Crystal record: SrCaPbSnO6 (Pc)

This crystal was modelled from Sr2PbSnO6 (P21/c) by replacing 50% of the Sr by Ca in an ordered pattern.

We optimised the atoms and lattice with plane-wave r2SCAN, keeping the symmetry. For comparison we relaxed it with the hybrid HSE06 and PBEsol.

Computing times, on virtual CPUs of a shared AMD EPYC server
Method | k-points | One run
r2SCAN | 5×4×3 | 2.1 min on 1 CPU
PBEsol | 5×4×3 | 72 s on 1 CPU
r2SCAN+rVV10 | 5×4×3 | 80 s on 1 CPU
r2SCANh | 3×3×2 | 85 s on 2 CPUs
HSE06 | 3×3×2 | 73 s on 2 CPUs
One run is the wall time to compute the 20-atom cell from scratch, at fixed geometry with those k-points, plus any analysis of its bands, orbitals and charges, which differs between methods. Semilocal runs correct the energies, forces and stresses of r2SCANh and HSE06 for a coarse k-mesh, and a single run's time leaves them out.

Spin-orbit coupling is left out of the properties listed below, though the crystal holds Pb. The HSE06 k-mesh is coarse, which can put its gap about 0.05 eV off.

Property | r2SCAN | HSE06 | PBEsol
Band gap (eV) | 1.79 | 2.59 | 1.42
Formation energy (eV/atom) | −2.204 | −1.989 | −2.063
Volume per atom (Å³) | 13.53 | 13.41 | 13.50
Mean static permittivity | 18.5 | n/a | 20.3
Harmonic-mean electron mass (m_e) | 0.477 | 0.407 | n/a

In r2SCAN the gap is indirect; the valence edge is mainly O p.

At 0 K, r2SCAN finds no imaginary vibration at the zone centre. Its r2SCAN energy of mixing from Sr2PbSnO6 and Ca2PbSnO6 in the P21/c structure is +7 meV/atom.

data_SrCaPbSnO6
_symmetry_space_group_name_H-M 'Pc'
_symmetry_Int_Tables_number 7
_cell_length_a 5.697
_cell_length_b 5.849
_cell_length_c 9.916
_cell_angle_alpha 90
_cell_angle_beta 125.01
_cell_angle_gamma 90
loop_
_atom_site_label
_atom_site_fract_x
_atom_site_fract_y
_atom_site_fract_z
O1 0.168 0.7058 0.2566
O2 0.8569 0.2177 0.2428
O3 0.2548 0.0595 0.0541
O4 0.7328 0.5422 0.4494
O5 0.3499 0.5292 0.0549
O6 0.6288 0.0467 0.4436
Ca1 0.2679 0.3085 0.2492
Sr1 0.7398 0.2083 0.7497
Sn1 0.5013 0.2487 0.0006
Pb1 0.9998 0.247 0.499

Sr has 8 O at 2.45 to 2.88 Å; Ca has 8 O at 2.37 to 2.95 Å; Sn has 6 O at 2.06 to 2.08 Å.